Relaxed structures: KHgSb

In KHgSb, every K atom was replaced by Na or Cs. Each began in the structure of KHgSb, and the atoms and the lattice relaxed within its symmetry.

KHgSb (P63/mmc), relaxed in PBE (VASP) (doubtful):
{"group": "P6_3/mmc", "cell": {"a": 4.899, "c": 10.511}, "sites": [["Hg", "2d", "1/3", "2/3", 0.75], ["K", "2a", 0, 0, 0], ["Sb", "2c", "1/3", "2/3", 0.25]]}

KHgSb (P63/mmc), relaxed in revPBE (GPAW):
{"group": "P6_3/mmc", "cell": {"a": 4.946, "c": 10.817}, "sites": [["Hg", "2d", "1/3", "2/3", 0.75], ["K", "2a", 0, 0, 0], ["Sb", "2c", "1/3", "2/3", 0.25]]}

KHgSb (P63/mmc), relaxed in LDA (CP2K):
{"group": "P6_3/mmc", "cell": {"a": 4.765, "c": 9.776}, "sites": [["Hg", "2d", "1/3", "2/3", 0.75], ["K", "2a", 0, 0, 0], ["Sb", "2c", "1/3", "2/3", 0.25]]}

NaHgSb (P63/mmc), unstable to distortion according to a learned potential, relaxed in PBE (VASP):
{"group": "P6_3/mmc", "cell": {"a": 4.844, "c": 8.985}, "sites": [["Hg", "2d", "1/3", "2/3", 0.75], ["Na", "2a", 0, 0, 0], ["Sb", "2c", "1/3", "2/3", 0.25]]}

NaHgSb (P63/mmc), unstable to distortion according to a learned potential, relaxed in LDA (CP2K):
{"group": "P6_3/mmc", "cell": {"a": 4.74, "c": 8.168}, "sites": [["Hg", "2d", "1/3", "2/3", 0.75], ["Na", "2a", 0, 0, 0], ["Sb", "2c", "1/3", "2/3", 0.25]]}

CsHgSb (P63/mmc), relaxed in PBE (VASP):
{"group": "P6_3/mmc", "cell": {"a": 4.956, "c": 11.96}, "sites": [["Cs", "2a", 0, 0, 0], ["Hg", "2d", "1/3", "2/3", 0.75], ["Sb", "2c", "1/3", "2/3", 0.25]]}

CsHgSb (P63/mmc), relaxed in revPBE (GPAW):
{"group": "P6_3/mmc", "cell": {"a": 5.013, "c": 12.275}, "sites": [["Cs", "2a", 0, 0, 0], ["Hg", "2d", "1/3", "2/3", 0.75], ["Sb", "2c", "1/3", "2/3", 0.25]]}

CsHgSb (P63/mmc), relaxed in LDA (CP2K):
{"group": "P6_3/mmc", "cell": {"a": 4.81, "c": 11.338}, "sites": [["Cs", "2a", 0, 0, 0], ["Hg", "2d", "1/3", "2/3", 0.75], ["Sb", "2c", "1/3", "2/3", 0.25]]}
